Ni2Co3Pd2 (C2/m)

This crystal was built from Fe2Co3Pt2 (C2/m) by replacing Pt by Pd, then replacing Fe by Ni.

PBEsol: plane-wave DFT (our DFT code), gave the structure
HSE12s: hybrid DFT (our DFT code), at the PBEsol geometry
MACE-MPA-0: machine-learned potential, relaxed for itself
r2SCAN: meta-GGA DFT (VASP), at the PBEsol geometry

Computing times, on virtual CPUs of a shared Intel Xeon server
Method | k-points | One run
PBEsol (our DFT code) | 10×10×6 | 2.8 min on 2 CPUs
r2SCAN (VASP) | 10×10×6 | not given
HSE12s (our DFT code) | 8×8×5 | 5.2 min on 8 CPUs
MACE-MPA-0 | n/a | under 1 s on 1 CPU
PBEsol+DMFT (w2dynamics) | 10×10×6 | not given
One run is the wall time to compute the 7-atom cell from scratch, at fixed geometry with those k-points, plus any analysis of its bands, orbitals and charges, which differs between methods. DMFT's k-points and times are for primitive cells, which can have fewer atoms, and one run covers its bands and all the iterations of its loop.

HSE12s tends to make a metal's bands too wide and its moments too large, so a GGA is often nearer to measurement. HSE12s is a refit of the screened hybrid HSE06, with more exact exchange of half the range. The density of states is a broadened average over interpolated bands, and can be 20% or more from the value at the Fermi level itself. Bulk Ni2Co3Pd2 was computed with parallel spins. At its relaxed geometry under PBEsol, the lower of two antiparallel starts ends about 70 meV per magnetic atom higher, and no other order was tried.

The crystal is monoclinic, C2/m (No. 12), with a = 8.093 Å, b = 3.624 Å, c = 5.659 Å, β = 97.9°. Its sites are Ni 4i (0.135, 0, 0.426); Co 2a (0, 0, 0), 4i (0.431, 0, 0.301); Pd 4i (0.711, 0, 0.151).

Property | Method and value
Formation energy (eV/atom) | PBEsol gives 0.058, MACE-MPA-0 gives 0.054
Spin moment per atom (μB) | PBEsol gives 1.05, HSE12s gives 1.24, r2SCAN gives 1.12
Volume per atom (Å³) | PBEsol gives 11.74, MACE-MPA-0 gives 12.38
Bulk modulus (GPa) | MACE-MPA-0 gives 188
Density of states at E_F (states/eV per atom) | PBEsol gives 1.06, HSE12s gives 0.31, r2SCAN gives 0.80

It has no band gap in PBEsol, and the states at the Fermi level are mainly Co d and Ni d. It has none in HSE12s either. The hybrid HSE06 in our DFT code has no result, as it relaxes the parent to another structure. Dynamical mean-field theory (PBEsol+DMFT in w2dynamics; U = 7.3 eV and J = 0.88 eV on Co d; U = 8.5 eV and J = 0.93 eV on Ni d; U = 5.1 eV and J = 0.7 eV on Pd d) describes the paramagnet at 600 K. Such results depend on U and J. The paramagnet is a metal whose quasiparticles are damped, so its mass enhancement is rough. It has a mass enhancement of 4.0 and unscreened d moments of up to 1.6 μB.

At 0 K, MACE-MPA-0 finds no imaginary vibration in a supercell of 56 atoms. In PBEsol it is unstable against its elements.